Computed properties of La3YSb4 (Cmmm)

The starting structure is a calculated one from the Alexandria database (agm003559706).

Structure relaxed by r2SCAN in the program VASP. Relaxed separately: PBEsol (VASP) and the machine-learned potential PET-OMat-S.

Computing times, on virtual CPUs of a shared Intel Xeon server
Method | k-points | One run
r2SCAN (VASP) | 5×5×9 | 4.4 min on 4 CPUs
PBEsol (VASP) | 5×5×9 | 3.1 min on 2 CPUs
MVS (VASP) | 5×5×9 | 11 min on 1 CPU
LAK (VASP) | 5×5×9 | 34 min on 1 CPU
HSE06 (VASP) | 4×4×8 | 11 min on 16 CPUs
sX-LDA (VASP) | 4×4×8 | 19 min on 16 CPUs
PET-OMat-S | n/a | under 1 s on 1 CPU
One run is the wall time to compute the 8-atom cell from scratch, at fixed geometry with those k-points, plus any analysis of its bands, orbitals and charges, which differs between methods. HSE06 (VASP) takes its exact exchange from every second k-point along each axis. sX-LDA (VASP) takes its exact exchange from every second k-point along each axis.

The density of states is a broadened average over interpolated bands, and can be 20% or more from the value at the Fermi level itself. The k-mesh alone can make changes of about 3% in the density of states, so its trend here is hardly resolved.

Property | Method and value
Formation energy (eV/atom) | r2SCAN gives −1.496, PBEsol gives −1.229, PET-OMat-S gives −1.233
Volume per atom (Å³) | r2SCAN gives 33.95, PBEsol gives 32.32, PET-OMat-S gives 33.80
Bulk modulus (GPa) | PET-OMat-S gives 51
Density of states within 0.4 eV of E_F (states/eV per atom) | r2SCAN gives 0.12, PBEsol gives 0.20

It has no band gap in r2SCAN, and the states at the Fermi level are mainly Sb p and La d. It has none in HSE06 or sX-LDA either. r2SCAN in the program GPAW has no result, as it didn't converge within the allowed steps. PBEsol in the program GPAW has no result, as it didn't converge within the allowed steps.

At 0 K, PET-OMat-S finds no imaginary vibration in a supercell of 64 atoms.

The crystal is orthorhombic (Cmmm). Its primitive cell in extended XYZ format, in Å:
8
Lattice="4.5775 -6.4741 0 4.5775 6.4741 0 0 0 4.5826" pbc="T T T"
Y 4.577 0 0
Sb 2.367 0 2.291
Sb 6.788 0 2.291
Sb 4.577 -3.181 0
Sb 4.577 3.181 0
La 0 0 0
La 2.289 3.237 2.291
La 2.289 -3.237 2.291